Relaxed structures: TaNbC2

Biaxial strain was applied to TaNbC2 in the (0001) plane. Positive strain is tensile. The atoms and the rest of the lattice relaxed, so that the only stress is the imposed one.

TaNbC2 (P-6m2), relaxed in PBE (our DFT code):
{"group": "P-6m2", "cell": {"a": 3.712, "c": 4.425}, "sites": [["C", "1c", "1/3", "2/3", 0], ["C", "1f", "2/3", "1/3", 0.5], ["Nb", "1e", "2/3", "1/3", 0], ["Ta", "1d", "1/3", "2/3", 0.5]]}

TaNbC2 (P-6m2), -0.8% biaxial strain in the (0001) plane, relaxed in PBE (our DFT code):
{"group": "P-6m2", "cell": {"a": 3.682, "c": 4.437}, "sites": [["C", "1c", "1/3", "2/3", 0], ["C", "1f", "2/3", "1/3", 0.5], ["Nb", "1e", "2/3", "1/3", 0], ["Ta", "1d", "1/3", "2/3", 0.5]]}

TaNbC2 (P-6m2), -0.8% biaxial strain in the (0001) plane, relaxed in PBEsol (GPAW):
{"group": "P-6m2", "cell": {"a": 3.65, "c": 4.4}, "sites": [["C", "1c", "1/3", "2/3", 0], ["C", "1f", "2/3", "1/3", 0.5], ["Nb", "1e", "2/3", "1/3", 0], ["Ta", "1d", "1/3", "2/3", 0.5]]}

TaNbC2 (P-6m2), +0.8% biaxial strain in the (0001) plane, relaxed in PBE (our DFT code):
{"group": "P-6m2", "cell": {"a": 3.742, "c": 4.414}, "sites": [["C", "1c", "1/3", "2/3", 0], ["C", "1f", "2/3", "1/3", 0.5], ["Nb", "1e", "2/3", "1/3", 0], ["Ta", "1d", "1/3", "2/3", 0.5]]}

TaNbC2 (P-6m2), +0.8% biaxial strain in the (0001) plane, relaxed in PBEsol (GPAW):
{"group": "P-6m2", "cell": {"a": 3.709, "c": 4.379}, "sites": [["C", "1c", "1/3", "2/3", 0], ["C", "1f", "2/3", "1/3", 0.5], ["Nb", "1e", "2/3", "1/3", 0], ["Ta", "1d", "1/3", "2/3", 0.5]]}

TaNbC2 (P-6m2), +1.6% biaxial strain in the (0001) plane, relaxed in PBE (our DFT code):
{"group": "P-6m2", "cell": {"a": 3.771, "c": 4.402}, "sites": [["C", "1c", "1/3", "2/3", 0], ["C", "1f", "2/3", "1/3", 0.5], ["Nb", "1e", "2/3", "1/3", 0], ["Ta", "1d", "1/3", "2/3", 0.5]]}

TaNbC2 (P-6m2), +1.6% biaxial strain in the (0001) plane, relaxed in PBEsol (GPAW):
{"group": "P-6m2", "cell": {"a": 3.739, "c": 4.368}, "sites": [["C", "1c", "1/3", "2/3", 0], ["C", "1f", "2/3", "1/3", 0.5], ["Nb", "1e", "2/3", "1/3", 0], ["Ta", "1d", "1/3", "2/3", 0.5]]}

TaNbC2 (P-6m2), +1.6% biaxial strain in the (0001) plane, relaxed in r2SCAN (our DFT code):
{"group": "P-6m2", "cell": {"a": 3.759, "c": 4.397}, "sites": [["C", "1c", "1/3", "2/3", 0], ["C", "1f", "2/3", "1/3", 0.5], ["Nb", "1e", "2/3", "1/3", 0], ["Ta", "1d", "1/3", "2/3", 0.5]]}

TaNbC2 (P-6m2), +1.6% biaxial strain in the (0001) plane, other dimensions held, relaxed in PBE (our DFT code):
{"group": "P-6m2", "cell": {"a": 3.771, "c": 4.425}, "sites": [["C", "1c", "1/3", "2/3", 0], ["C", "1f", "2/3", "1/3", 0.5], ["Nb", "1e", "2/3", "1/3", 0], ["Ta", "1d", "1/3", "2/3", 0.5]]}

TaNbC2 (P-6m2), +1.6% biaxial strain in the (0001) plane, other dimensions held, relaxed in PBEsol (GPAW):
{"group": "P-6m2", "cell": {"a": 3.739, "c": 4.389}, "sites": [["C", "1c", "1/3", "2/3", 0], ["C", "1f", "2/3", "1/3", 0.5], ["Nb", "1e", "2/3", "1/3", 0], ["Ta", "1d", "1/3", "2/3", 0.5]]}
